NbWPd2 (Pmmm)

This crystal was modelled from NbWIr2 (Pmmm) by replacing Ir by Pd.

How was it computed?
The geometry is from r2SCAN (our DFT code, 500 eV cutoff) under symmetry constraints. Values from PBEsol (our DFT code) follow a separate relaxation.

Computing times, on virtual CPUs of a shared AMD EPYC server
Method | k-points | One run
r2SCAN (our DFT code) | 15×11×7 | 62 s on 1 CPU
PBEsol (our DFT code) | 15×11×7 | 40 s on 1 CPU
OFR2 (VASP) | 15×11×7 | not given
HSE06 (our DFT code) | 12×9×6 | 46 s on 4 CPUs
RPA@r2SCAN (VASP) | n/a | not given
PBEsol+DMFT (w2dynamics) | 16×10×8 | not given
One run is the wall time to compute the 4-atom cell from scratch, at fixed geometry with those k-points, plus any analysis of its bands, orbitals and charges, which differs between methods. The RPA's time for a cell covers about twenty starts of its program, on the primitive cell and several k-meshes, which count as one run. DMFT's k-points and times are for primitive cells, which can have fewer atoms, and one run covers its bands and all the iterations of its loop.

The plasma energy is the unscreened one, from the bands' slopes on the Fermi surface, which was sampled on a fine grid of its own, and not on the k-mesh. It is not the plasmon's energy, which is shifted by transitions between bands. Among metals that have been measured, Drude fits to optical data mostly come within 10% of such values for simple and noble metals. They are up to about 40% lower for transition metals and their compounds, and lower still for strongly correlated ones. The mean over directions is a root mean square. Spin-orbit coupling can matter with W: in tests on metals with 5d elements, it lowered the plasma energy by 5% typically and 17% at most. The resistivity is only the part that phonons cause in a perfect, ordered crystal, by the Boltzmann equation with harmonic phonons and no thermal expansion. In tests, half of 74 compounds measured 1.1 to 2 times r2SCAN's value, or 1.2 to 2.1 times PBEsol's, in part from their defects. A quarter measured more, carbides often several times as much, and a few about a third less than was computed. Spin-orbit coupling is left out, and can matter with W: in tests with Ta, W, Re, Ir and Pt, leaving it out put the resistivity 4 to 36% low. The mean over directions is the inverse of the mean conductivity, and is near a polycrystal's value.

Where are the atoms?
The crystal is orthorhombic (Pmmm). Its primitive cell in extended XYZ format, in Å:
4
Lattice="2.7523 0 0 0 4.0955 0 0 0 5.527" pbc="T T T"
Nb 0 0 0
W 0 0 2.764
Pd 1.376 2.048 1.409
Pd 1.376 2.048 4.118

What does the calculation predict?
Property | r2SCAN | PBEsol
Formation energy (eV/atom) | −0.083 | −0.140
Volume per atom (Å³) | 15.58 | 15.29
Resistivity from phonons at 300 K (mean over directions), in μΩ cm | 13.8 | 12.2
Drude plasma energy (mean over directions), in eV | 5.86 | 6.02

It has no band gap in r2SCAN, and the states at the Fermi level are mainly W d, Nb d and Pd d. It has none in HSE06 either. SCAN in the program GPAW has no result, as it didn't converge within the allowed steps. Dynamical mean-field theory (PBEsol+DMFT in w2dynamics; U = 3 eV and J = 0.48 eV on Nb d; U = 5.1 eV and J = 0.7 eV on Pd d) describes the paramagnet at 600 K. Such results depend on U and J. The paramagnet is a Fermi liquid. It has a mass enhancement of 1.1 and no large unscreened d moment.

What is known of its stability?
At 0 K, r2SCAN finds no imaginary vibration in a supercell of 120 atoms, though the machine-learned potential SevenNet-0 finds almost no stiffness against one strain. The RPA's numerical error is about 5 meV per atom in a crystal with a clear gap and 15 in one without, or at times three times that, so it doesn't resolve smaller differences. In RPA@r2SCAN (VASP), at the r2SCAN geometry, this crystal's formation energy from the elements is −0.124 eV/atom.